Relaxed structures: Sc5Se4

In Sc5Se4, one Se atom in 12 was replaced by P, Br or Te. All runs used one cell of 27 atoms, in which the atoms and the lattice relaxed.

Sc5Se4 (I4/m), relaxed in r2SCAN:
{"group": "I4/m", "cell": {"a": 10.526, "c": 3.768}, "sites": [["Sc", "2a", 0, 0, 0], ["Sc", "8h", 0.1139, 0.7894, 0.5], ["Se", "8h", 0.0759, 0.2489, 0]]}

Sc5Se4 (I4/m), relaxed in PBEsol:
{"group": "I4/m", "cell": {"a": 10.456, "c": 3.694}, "sites": [["Sc", "2a", 0, 0, 0], ["Sc", "8h", 0.115, 0.7883, 0.5], ["Se", "8h", 0.0747, 0.2485, 0]]}

Sc5Se4 (I4/m), relaxed in HSE06:
{"group": "I4/m", "cell": {"a": 10.53, "c": 3.733}, "sites": [["Sc", "2a", 0, 0, 0], ["Sc", "8h", 0.1159, 0.788, 0.5], ["Se", "8h", 0.0747, 0.248, 0]]}

Sc5Se4 (I4/m), relaxed in HISS:
{"group": "I4/m", "cell": {"a": 10.504, "c": 3.737}, "sites": [["Sc", "2a", 0, 0, 0], ["Sc", "8h", 0.1153, 0.7876, 0.5], ["Se", "8h", 0.0754, 0.2474, 0]]}

P substituting for Se in Sc5Se4 (I4/m), 1 in 12, relaxed in r2SCAN:
27
Lattice="-5.2991 -5.2079 5.6613 -5.3066 5.2152 -5.6613 5.3066 -5.2152 -5.6613" pbc="T T T"
Se 0.816 -2.618 -7.548
Se -2.617 -0.806 -7.548
Sc -0.005 0 -7.548
Se -2.7 -4.401 -5.673
Sc -1.182 -2.218 -5.659
Sc -2.223 1.178 -5.645
Se -4.466 2.621 -5.636
Sc 3.084 -4.037 -3.79
Se 0.841 -2.594 -3.8
Se -2.597 -0.817 -3.768
Sc 0 -0.006 -3.766
Sc -6.488 2.997 -3.777
Sc -3.023 -6.312 -3.686
Sc -4.091 -3.017 -3.728
Sc 1.186 -8.211 -1.887
P -2.822 -4.369 -1.887
Se -6.15 -2.597 -1.887
Sc -1.216 -2.325 -1.887
Sc -8.396 -1.181 -1.887
Sc -2.226 1.174 -1.887
Sc -3.023 -6.312 -0.088
Se -0.799 -7.81 0.004
Sc -4.091 -3.017 -0.046
Se -2.597 -0.817 -0.006
Sc 0 -0.006 -0.008
Se -2.7 -4.401 1.899
Se -6.106 -2.595 1.883

P substituting for Se in Sc5Se4 (I4/m), 1 in 12, relaxed in PBEsol:
27
Lattice="-5.2684 -5.1697 5.5489 -5.2761 5.1772 -5.5489 5.2761 -5.1772 -5.5489" pbc="T T T"
Se 0.802 -2.593 -7.399
Se -2.6 -0.782 -7.399
Sc -0.007 -0.001 -7.399
Se -2.688 -4.384 -5.563
Sc -1.191 -2.212 -5.549
Sc -2.218 1.187 -5.531
Se -4.456 2.6 -5.522
Sc 3.058 -3.99 -3.718
Sc -4.058 -2.983 -3.665
Se 0.821 -2.578 -3.726
Se -2.578 -0.799 -3.69
Sc -0.001 -0.006 -3.69
Sc -6.467 2.965 -3.699
Sc -3 -6.287 -3.626
Sc 1.196 -8.138 -1.85
P -2.811 -4.351 -1.85
Se -6.091 -2.577 -1.85
Sc -1.216 -2.316 -1.85
Sc -8.335 -1.188 -1.85
Sc -2.22 1.183 -1.85
Sc -3 -6.287 -0.073
Se -0.779 -7.752 0.001
Sc -4.058 -2.983 -0.034
Se -2.578 -0.799 -0.009
Sc -0.001 -0.006 -0.01
Se -6.055 -2.575 1.848
Se -2.688 -4.384 1.863

P substituting for Se in Sc5Se4 (I4/m), 1 in 12, relaxed in HSE06:
27
Lattice="-5.304 -5.1879 5.6297 -5.3117 5.1954 -5.6297 5.3117 -5.1954 -5.6297" pbc="T T T"
Se 0.799 -2.606 -7.506
Se -2.614 -0.786 -7.506
Sc -0.011 0 -7.506
Se -2.713 -4.401 -5.643
Sc -1.206 -2.219 -5.624
Sc -2.225 1.201 -5.606
Se -4.484 2.609 -5.6
Sc 3.087 -3.994 -3.777
Se 0.827 -2.586 -3.783
Sc -6.517 2.976 -3.759
Sc -3.018 -6.312 -3.663
Sc -4.073 -2.999 -3.711
Se -2.59 -0.801 -3.746
Sc -0.001 -0.007 -3.739
Sc 1.214 -8.17 -1.877
P -2.841 -4.363 -1.877
Se -6.141 -2.587 -1.877
Sc -1.237 -2.326 -1.877
Sc -8.399 -1.204 -1.877
Sc -2.236 1.197 -1.877
Sc -3.018 -6.312 -0.09
Se -0.78 -7.776 0.001
Sc -4.073 -2.999 -0.042
Se -2.59 -0.801 -0.007
Sc -0.001 -0.007 -0.014
Se -2.713 -4.401 1.89
Se -6.092 -2.581 1.875

P substituting for Se in Sc5Se4 (I4/m), 1 in 12, relaxed in HISS:
27
Lattice="-5.2895 -5.1744 5.6412 -5.2956 5.1802 -5.6412 5.2956 -5.1802 -5.6412" pbc="T T T"
Se 0.797 -2.598 -7.522
Se -2.599 -0.795 -7.522
Sc -0.01 0.001 -7.522
Se -2.71 -4.381 -5.656
Sc -1.196 -2.216 -5.631
Sc -2.218 1.192 -5.618
Se -4.464 2.606 -5.611
Sc 3.077 -3.988 -3.784
Se 0.832 -2.574 -3.791
Se -2.578 -0.806 -3.754
Sc -6.491 2.964 -3.771
Sc -3.009 -6.288 -3.665
Sc -4.064 -2.991 -3.713
Sc -0.001 -0.005 -3.744
Sc 1.201 -8.145 -1.88
P -2.835 -4.347 -1.88
Se -6.135 -2.587 -1.88
Sc -1.23 -2.324 -1.88
Sc -8.378 -1.2 -1.88
Sc -2.231 1.191 -1.88
Sc -3.009 -6.288 -0.096
Se -0.786 -7.757 0.004
Sc -4.064 -2.991 -0.047
Se -2.578 -0.806 -0.007
Sc -0.001 -0.005 -0.017
Se -2.71 -4.381 1.895
Se -6.081 -2.576 1.876

Br substituting for Se in Sc5Se4 (I4/m), 1 in 12, relaxed in r2SCAN:
27
Lattice="-5.2419 -5.3014 5.6346 -5.2374 5.2969 -5.6346 5.2374 -5.2969 -5.6346" pbc="T T T"
Se 0.809 -2.609 -7.513
Se -2.609 -0.801 -7.513
Sc -2.227 1.214 -5.656
Se -4.485 2.651 -5.659
Sc -5.239 -5.294 -5.618
Se -2.613 -4.498 -5.613
Sc -1.204 -2.222 -5.64
Sc -3.059 -6.566 -3.839
Sc -4.054 -3.055 -3.765
Se -2.626 -0.787 -3.765
Sc -6.441 3.075 -3.751
Sc 3.01 -4.083 -3.735
Se 0.752 -2.646 -3.732
Sc 1.206 -8.373 -1.878
Sc -5.218 -5.295 -1.878
Br -2.482 -4.55 -1.878
Se -6.023 -2.684 -1.878
Sc -1.204 -2.148 -1.878
Sc -8.27 -1.208 -1.878
Sc -2.211 1.211 -1.878
Se -0.806 -7.976 0.004
Sc -4.054 -3.055 0.009
Se -2.626 -0.787 0.009
Sc -3.059 -6.566 0.082
Sc -5.239 -5.294 1.862
Se -2.613 -4.498 1.856
Se -6.043 -2.679 1.874

Br substituting for Se in Sc5Se4 (I4/m), 1 in 12, relaxed in PBEsol:
27
Lattice="-5.2031 -5.2641 5.5289 -5.1969 5.258 -5.5289 5.1969 -5.258 -5.5289" pbc="T T T"
Se 0.774 -2.602 -7.372
Se -2.591 -0.783 -7.372
Se -4.456 2.637 -5.551
Sc -5.199 -5.258 -5.514
Se -2.59 -4.487 -5.506
Sc -1.21 -2.215 -5.531
Sc -2.213 1.214 -5.547
Sc -3.029 -6.526 -3.744
Sc 2.984 -4.044 -3.668
Sc -4.004 -3.03 -3.695
Se 0.741 -2.621 -3.664
Se -2.608 -0.764 -3.695
Sc -6.407 3.043 -3.684
Sc 1.211 -8.309 -1.843
Sc -5.184 -5.262 -1.843
Br -2.496 -4.51 -1.843
Se -5.964 -2.665 -1.843
Sc -1.211 -2.142 -1.843
Sc -8.198 -1.212 -1.843
Sc -2.204 1.217 -1.843
Se -0.783 -7.919 0.005
Sc -4.004 -3.03 0.009
Se -2.608 -0.764 0.009
Sc -3.029 -6.526 0.059
Sc -5.199 -5.258 1.829
Se -2.59 -4.487 1.821
Se -5.98 -2.661 1.838

Br substituting for Se in Sc5Se4 (I4/m), 1 in 12, relaxed in HSE06:
27
Lattice="-5.2415 -5.3016 5.5848 -5.2384 5.2985 -5.5848 5.2384 -5.2985 -5.5848" pbc="T T T"
Se 0.794 -2.61 -7.446
Se -2.599 -0.782 -7.446
Sc -5.236 -5.29 -5.569
Se -2.615 -4.512 -5.562
Sc -1.225 -2.233 -5.598
Sc -2.247 1.242 -5.607
Se -4.51 2.657 -5.606
Sc -3.045 -6.585 -3.811
Sc 2.992 -4.057 -3.701
Sc -4.028 -3.047 -3.715
Se 0.728 -2.642 -3.702
Se -2.614 -0.772 -3.733
Sc -6.464 3.066 -3.71
Sc 1.231 -8.362 -1.862
Sc -5.21 -5.293 -1.862
Br -2.479 -4.579 -1.862
Se -6.02 -2.693 -1.862
Sc -1.232 -2.167 -1.862
Sc -8.266 -1.23 -1.862
Sc -2.22 1.237 -1.862
Se -0.79 -7.983 0.009
Sc -4.028 -3.047 -0.008
Se -2.614 -0.772 0.01
Sc -3.045 -6.585 0.087
Sc -5.236 -5.29 1.846
Se -2.615 -4.512 1.839
Se -6.028 -2.685 1.852

Br substituting for Se in Sc5Se4 (I4/m), 1 in 12, relaxed in HISS:
27
Lattice="-5.224 -5.2891 5.5845 -5.2293 5.2943 -5.5845 5.2293 -5.2943 -5.5845" pbc="T T T"
Se 0.814 -2.59 -7.446
Se -2.588 -0.781 -7.446
Sc -5.218 -5.274 -5.566
Se -2.609 -4.489 -5.562
Sc -1.214 -2.225 -5.604
Sc -2.26 1.239 -5.606
Se -4.505 2.664 -5.604
Sc -3.021 -6.566 -3.826
Sc 2.97 -4.055 -3.701
Sc -4.022 -3.039 -3.696
Se 0.725 -2.63 -3.704
Se -2.601 -0.777 -3.733
Sc -6.443 3.069 -3.703
Sc 1.232 -8.346 -1.861
Sc -5.186 -5.277 -1.862
Br -2.446 -4.59 -1.861
Se -6.023 -2.698 -1.861
Sc -1.226 -2.173 -1.861
Sc -8.243 -1.214 -1.862
Sc -2.218 1.228 -1.862
Se -0.789 -7.981 0.012
Sc -4.022 -3.039 -0.027
Se -2.601 -0.777 0.01
Sc -3.021 -6.566 0.103
Sc -5.218 -5.274 1.843
Se -2.609 -4.489 1.839
Se -6.018 -2.687 1.849

Te substituting for Se in Sc5Se4 (I4/m), 1 in 12, relaxed in r2SCAN:
27
Lattice="-5.2333 -5.367 5.6825 -5.204 5.3377 -5.6825 5.204 -5.3377 -5.6825" pbc="T T T"
Se 0.789 -2.628 -7.577
Se -2.611 -0.825 -7.577
Sc -5.236 -5.363 -5.655
Se -2.627 -4.536 -5.696
Sc -1.21 -2.244 -5.686
Sc -2.229 1.201 -5.709
Se -4.436 2.709 -5.706
Sc -3.05 -6.63 -3.867
Sc 2.975 -4.136 -3.761
Sc -4.043 -3.103 -3.807
Se 0.768 -2.629 -3.764
Se -2.64 -0.799 -3.81
Sc -6.414 3.093 -3.784
Sc 1.156 -8.451 -1.894
Sc -5.208 -5.366 -1.894
Te -2.361 -4.612 -1.894
Se -6.024 -2.753 -1.894
Sc -1.171 -2.099 -1.894
Sc -8.223 -1.224 -1.894
Sc -2.218 1.194 -1.894
Se -0.844 -8.106 0.004
Sc -4.043 -3.103 0.019
Se -2.64 -0.799 0.022
Sc -3.05 -6.63 0.078
Sc -5.236 -5.363 1.867
Se -2.627 -4.536 1.908
Se -6.048 -2.769 1.89

Te substituting for Se in Sc5Se4 (I4/m), 1 in 12, relaxed in PBEsol:
27
Lattice="-5.1978 -5.3231 5.5744 -5.1707 5.296 -5.5744 5.1707 -5.296 -5.5744" pbc="T T T"
Se 0.767 -2.607 -7.433
Se -2.591 -0.803 -7.433
Sc -5.2 -5.319 -5.552
Se -2.605 -4.519 -5.585
Sc -1.215 -2.234 -5.575
Sc -2.219 1.208 -5.6
Se -4.428 2.682 -5.604
Sc -3.024 -6.595 -3.795
Sc 2.952 -4.088 -3.69
Sc -3.999 -3.068 -3.738
Se 0.742 -2.614 -3.687
Se -2.622 -0.771 -3.739
Sc -6.386 3.062 -3.715
Sc 1.167 -8.377 -1.858
Sc -5.174 -5.323 -1.858
Te -2.348 -4.59 -1.858
Se -5.965 -2.728 -1.858
Sc -1.186 -2.089 -1.858
Sc -8.163 -1.23 -1.858
Sc -2.212 1.204 -1.858
Se -0.819 -8.036 0.003
Sc -3.999 -3.068 0.022
Se -2.622 -0.771 0.023
Sc -3.024 -6.595 0.079
Sc -5.2 -5.319 1.836
Se -2.605 -4.519 1.869
Se -5.99 -2.74 1.855

Te substituting for Se in Sc5Se4 (I4/m), 1 in 12, relaxed in HSE06:
27
Lattice="-5.2323 -5.3664 5.6377 -5.2011 5.3352 -5.6377 5.2011 -5.3352 -5.6377" pbc="T T T"
Se 0.777 -2.619 -7.517
Se -2.599 -0.8 -7.517
Se -2.628 -4.553 -5.653
Sc -2.24 1.229 -5.669
Se -4.459 2.703 -5.663
Sc -5.232 -5.365 -5.622
Sc -1.235 -2.253 -5.646
Sc -3.044 -6.651 -3.849
Sc -4.019 -3.094 -3.784
Se -2.634 -0.781 -3.781
Sc -6.436 3.082 -3.75
Sc 2.961 -4.106 -3.727
Se 0.742 -2.632 -3.734
Sc 1.182 -8.431 -1.879
Sc -5.198 -5.362 -1.879
Te -2.367 -4.629 -1.879
Se -6.001 -2.756 -1.879
Sc -1.199 -2.114 -1.879
Sc -8.211 -1.255 -1.879
Sc -2.225 1.219 -1.879
Se -0.831 -8.11 0.003
Sc -4.019 -3.094 0.025
Se -2.634 -0.781 0.023
Sc -3.044 -6.651 0.091
Sc -5.232 -5.365 1.863
Se -2.628 -4.553 1.895
Se -6.033 -2.775 1.876

Te substituting for Se in Sc5Se4 (I4/m), 1 in 12, relaxed in HISS:
27
Lattice="-5.2142 -5.3598 5.6458 -5.1801 5.3258 -5.6458 5.1801 -5.3258 -5.6458" pbc="T T T"
Se 0.782 -2.608 -7.528
Se -2.584 -0.801 -7.528
Se -2.626 -4.539 -5.663
Sc -1.229 -2.253 -5.658
Sc -2.238 1.224 -5.677
Se -4.437 2.704 -5.668
Sc -5.214 -5.359 -5.627
Sc -3.03 -6.635 -3.857
Sc -4.009 -3.09 -3.785
Se -2.621 -0.788 -3.787
Sc -6.409 3.073 -3.752
Sc 2.942 -4.102 -3.733
Se 0.743 -2.621 -3.742
Sc 1.174 -8.413 -1.882
Sc -5.174 -5.353 -1.882
Te -2.354 -4.619 -1.882
Se -5.986 -2.761 -1.882
Sc -1.189 -2.111 -1.882
Sc -8.178 -1.25 -1.882
Sc -2.22 1.207 -1.882
Se -0.838 -8.109 0.002
Sc -4.009 -3.09 0.021
Se -2.621 -0.788 0.024
Sc -3.03 -6.635 0.094
Sc -5.214 -5.359 1.863
Se -2.626 -4.539 1.899
Se -6.019 -2.783 1.88
